Relaxed structures: ZnGa2O4

In ZnGa2O4, one Zn atom in 4 was replaced by Al or Cu. All runs used one cell of 28 atoms, in which the atoms and the lattice relaxed.

Al substituting for Zn in ZnGa2O4 (Fd-3m), 1 in 4, relaxed in PBEsol:
{"group": "P-4m2", "cell": {"a": 5.906, "c": 8.369}, "sites": [["Al", "1a", 0, 0, 0], ["Ga", "4j", 0, 0.2487, 0.625], ["Ga", "4k", 0.2519, 0.5, 0.8772], ["O", "4j", 0, 0.227, 0.3862], ["O", "4j", 0, 0.2561, 0.8755], ["O", "4k", 0.2242, 0.5, 0.643], ["O", "4k", 0.2717, 0.5, 0.1129], ["Zn", "1c", 0.5, 0.5, 0.5], ["Zn", "2g", 0, 0.5, 0.2513]]}

Cu substituting for Zn in ZnGa2O4 (Fd-3m), 1 in 4, spin-polarized, relaxed in PBEsol:
{"group": "P-4m2", "cell": {"a": 5.901, "c": 8.325}, "sites": [["Cu", "1a", 0, 0, 0], ["Ga", "4j", 0, 0.2499, 0.6251], ["Ga", "4k", 0.2505, 0.5, 0.8753], ["O", "4j", 0, 0.2271, 0.386], ["O", "4j", 0, 0.2737, 0.865], ["O", "4k", 0.2271, 0.5, 0.6361], ["O", "4k", 0.2733, 0.5, 0.1141], ["Zn", "1c", 0.5, 0.5, 0.5], ["Zn", "2g", 0, 0.5, 0.2492]]}
